Relaxed structures: SnSi5C3Ge3

In SnSi5C3Ge3, every Sn atom was replaced by Hf or Pb. Each began in the structure of SnSi5C3Ge3, and the atoms and the lattice relaxed within its symmetry.

SnSi5C3Ge3 (Pm), unstable to distortion according to a learned potential, relaxed in PBEsol (VASP):
{"group": "Pm", "cell": {"a": 6.769, "b": 3.171, "c": 8.462, "beta": 91.22}, "sites": [["C", "1a", 0.0161, 0, 0.9694], ["C", "1a", 0.2936, 0, 0.3584], ["C", "1b", 0.163, 0.5, 0.6692], ["Ge", "1a", 0.7116, 0, 0.6132], ["Ge", "1b", 0.5245, 0.5, 0.0844], ["Ge", "1b", 0.8693, 0.5, 0.3283], ["Si", "1a", 0.0428, 0, 0.745], ["Si", "1a", 0.2437, 0, 0.1234], ["Si", "1a", 0.5826, 0, 0.3357], ["Si", "1b", 0.19, 0.5, 0.4482], ["Si", "1b", 0.8972, 0.5, 0.0474], ["Sn", "1b", 0.4656, 0.5, 0.7774]]}
